Relaxed structures: PtIn2

The amount of Cd in PtIn2 was varied, by putting it in place of one Pt atom in cells of 24 and 12 atoms. In each cell the atoms and the lattice relaxed.

PtIn2 (Fm-3m), relaxed in MS0 (VASP):
{"group": "Fm-3m", "cell": {"a": 6.362}, "sites": [["In", "8c", 0.25, 0.25, 0.25], ["Pt", "4a", 0, 0, 0]]}

Cd substituting for Pt in PtIn2 (Fm-3m), 12.5% Cd, relaxed in r2SCAN (VASP):
{"group": "Fm-3m", "cell": {"a": 12.915}, "sites": [["Cd", "4a", 0, 0, 0], ["In", "32f", 0.124, 0.124, 0.376], ["In", "32f", 0.1303, 0.1303, 0.1303], ["Pt", "4b", 0, 0, 0.5], ["Pt", "24d", 0, 0.25, 0.25]]}

Cd substituting for Pt in PtIn2 (Fm-3m), 12.5% Cd, relaxed in PBEsol (Quantum ESPRESSO):
{"group": "Fm-3m", "cell": {"a": 12.814}, "sites": [["Cd", "4a", 0, 0, 0], ["In", "32f", 0.124, 0.124, 0.376], ["In", "32f", 0.13, 0.13, 0.13], ["Pt", "4b", 0, 0, 0.5], ["Pt", "24d", 0, 0.25, 0.25]]}

Cd substituting for Pt in PtIn2 (Fm-3m), 12.5% Cd, relaxed in MS0 (VASP):
{"group": "Fm-3m", "cell": {"a": 12.826}, "sites": [["Cd", "4a", 0, 0, 0], ["In", "32f", 0.1235, 0.1235, 0.3765], ["In", "32f", 0.1307, 0.1307, 0.1307], ["Pt", "4b", 0, 0, 0.5], ["Pt", "24d", 0, 0.25, 0.25]]}

Cd substituting for Pt in PtIn2 (Fm-3m), 25% Cd, relaxed in r2SCAN (VASP):
{"group": "Pm-3m", "cell": {"a": 6.503}, "sites": [["Cd", "1a", 0, 0, 0], ["In", "8g", 0.2582, 0.2582, 0.2582], ["Pt", "3c", 0, 0.5, 0.5]]}

Cd substituting for Pt in PtIn2 (Fm-3m), 25% Cd, relaxed in PBEsol (Quantum ESPRESSO):
{"group": "Pm-3m", "cell": {"a": 6.451}, "sites": [["Cd", "1a", 0, 0, 0], ["In", "8g", 0.258, 0.258, 0.258], ["Pt", "3c", 0, 0.5, 0.5]]}

Cd substituting for Pt in PtIn2 (Fm-3m), 25% Cd, relaxed in WC (ABINIT):
{"group": "Pm-3m", "cell": {"a": 6.472}, "sites": [["Cd", "1a", 0, 0, 0], ["In", "8g", 0.2581, 0.2581, 0.2581], ["Pt", "3c", 0, 0.5, 0.5]]}

Cd substituting for Pt in PtIn2 (Fm-3m), 25% Cd, relaxed in MS0 (VASP):
{"group": "Pm-3m", "cell": {"a": 6.465}, "sites": [["Cd", "1a", 0, 0, 0], ["In", "8g", 0.2594, 0.2594, 0.2594], ["Pt", "3c", 0, 0.5, 0.5]]}
